Crystal record: Fe3Ni2Cu (C2)

Fe3Ni2Cu was derived from Ru3Ni2Cu (C2; itself made from Ni by substitution) by replacing Ru by Fe.

How was it computed?
The geometry is from PBEsol (our DFT code, 420 eV cutoff) under symmetry constraints. Single-point runs followed with the hybrid HSE06 (our DFT code). Values from the machine-learned potential PET-OMat-S follow a separate relaxation.

Computing times, on virtual CPUs of a shared AMD EPYC server
Method | k-points | One run
PBEsol (our DFT code) | 10×10×9 | 2.8 min on 2 CPUs
r2SCAN (our DFT code) | 10×10×9 | 2.4 min on 2 CPUs
v2-sregTM (VASP) | 10×10×9 | not given
HSE06 (our DFT code) | 8×8×7 | 2.9 min on 8 CPUs
HSEsol (our DFT code) | 8×8×7 | 2.9 min on 8 CPUs
PET-OMat-S | n/a | under 1 s on 1 CPU
PBEsol+DMFT (w2dynamics) | 10×10×8 | not given
One run is the wall time to compute the 6-atom cell from scratch, at fixed geometry with those k-points, plus any analysis of its bands, orbitals and charges, which differs between methods. DMFT's k-points and times are for primitive cells, which can have fewer atoms, and one run covers its bands and all the iterations of its loop.

HSE06 tends to make a metal's bands too wide and its moments too large, so a GGA is often nearer to measurement. The density of states is a broadened average over interpolated bands, and can be 20% or more from the value at the Fermi level itself. Bulk Fe3Ni2Cu was computed with parallel spins. At its relaxed geometry under PBEsol, the lower of two antiparallel starts ends about 55 meV per magnetic atom higher, and no other order was tried.

What does the calculation predict?
Property | Method and value
Formation energy (eV/atom) | PBEsol gives 0.055, PET-OMat-S gives 0.046
Spin moment per atom (μB) | PBEsol gives 1.47, HSE06 gives 1.82
Volume per atom (Å³) | PBEsol gives 10.95, PET-OMat-S gives 11.39
Bulk modulus (GPa) | PET-OMat-S gives 141
Density of states within 0.4 eV of E_F (states/eV per atom) | PBEsol gives 0.96, HSE06 gives 0.31

It has no band gap in PBEsol, and the states at the Fermi level are mainly Fe d and Ni d. It has none in HSE06 or HSEsol either. Dynamical mean-field theory (PBEsol+DMFT in w2dynamics; U = 6.6 eV and J = 0.82 eV on Fe d; U = 8.5 eV and J = 0.93 eV on Ni d) describes the paramagnet at 600 K. Such results depend on U and J. The paramagnet is a bad metal, in which d electrons of Fe scatter too strongly to form quasiparticles, so it has no mass enhancement. It has unscreened d moments of up to 2.2 μB.

What is known of its stability?
At 0 K, PET-OMat-S finds no imaginary vibration in a supercell of 48 atoms. In PBEsol it is unstable against its elements.

Where are the atoms?
The crystal is monoclinic (C2). Its primitive cell in POSCAR format:
Fe3Ni2Cu
1.0
2.1632 -3.7329 -0.0422
2.1632 3.7329 -0.0422
-1.5217 0 4.097
Ni Cu Fe
2 1 3
Direct
0.9984 0.0016 0
0.1681 0.8319 0.5
0.5023 0.4977 0.5
0.6649 0.3351 0
0.3274 0.6726 0
0.8388 0.1612 0.5